Crystal record: SrAu5 (F-43m)

The starting structure is a guess, made by putting other elements into another crystal's structure, and relaxing or resizing it with learned potentials.

We optimised the atoms and lattice with plane-wave r2SCAN in our DFT code, keeping the symmetry. For comparison we relaxed it with the hybrid HSE06 (our DFT code).

Computing times, on virtual CPUs of a shared AMD EPYC server
Method | k-points | One run
r2SCAN (our DFT code) | 8×8×8 | 39 s on 1 CPU
r2SCAN+rVV10 (VASP) | 8×8×8 | not given
HSE06 (our DFT code) | 7×7×7 | 49 s on 6 CPUs
HSE12s (our DFT code) | 7×7×7 | 60 s on 6 CPUs
One run is the wall time to compute the 6-atom cell from scratch, at fixed geometry with those k-points, plus any analysis of its bands, orbitals and charges, which differs between methods.

The plasma energy is the unscreened one, from the bands' slopes on the Fermi surface, which was sampled on a fine grid of its own, and not on the k-mesh. It is not the plasmon's energy, which is shifted by transitions between bands. Among metals that have been measured, Drude fits to optical data mostly come within 10% of such values for simple and noble metals. They are up to about 40% lower for transition metals and their compounds, and lower still for strongly correlated ones. Spin-orbit coupling can matter with Au: in tests on metals with 5d elements, it lowered the plasma energy by 5% typically and 17% at most. The resistivity is only the part that phonons cause in a perfect, ordered crystal, by the Boltzmann equation with harmonic phonons and no thermal expansion. In tests, half of 74 compounds measured 1.1 to 2 times r2SCAN's value, or 1.2 to 2.1 times PBEsol's, in part from their defects. A quarter measured more, carbides often several times as much, and a few about a third less than was computed. Spin-orbit coupling is left out, and can matter with Au: in tests with Ta, W, Re, Ir and Pt, leaving it out put the resistivity 4 to 36% low. HSE06 tends to make a metal's bands too wide and its moments too large, so a GGA is often nearer to measurement.

The crystal is cubic (F-43m). Its primitive cell in fractional coordinates:
a, b, c = 5.583, 5.583, 5.583 Å; α, β, γ = 60°, 60°, 60°
Sr 0 0 0
Au 0.75 0.75 0.75
Au 0.3755 0.8734 0.3755
Au 0.3755 0.3755 0.8734
Au 0.3755 0.3755 0.3755
Au 0.8734 0.3755 0.3755

At 0 K, r2SCAN finds no imaginary vibration in a supercell of 48 atoms.

Method | Formation energy (eV/atom) | Volume per atom (Å³) | Resistivity from phonons at 300 K (mean over directions), in μΩ cm | Drude plasma energy (mean over directions), in eV
r2SCAN | −0.457 | 20.51 | 31.2 | 4.36
HSE06 | −0.410 | 20.64 | n/a | n/a

It has no band gap in r2SCAN, and the states at the Fermi level are mainly Au s and Au p. It has none in HSE06 or HSE12s either.

A sample of this composition has been made, with a cell that fits P6/mmm (Heumann et al., 1960).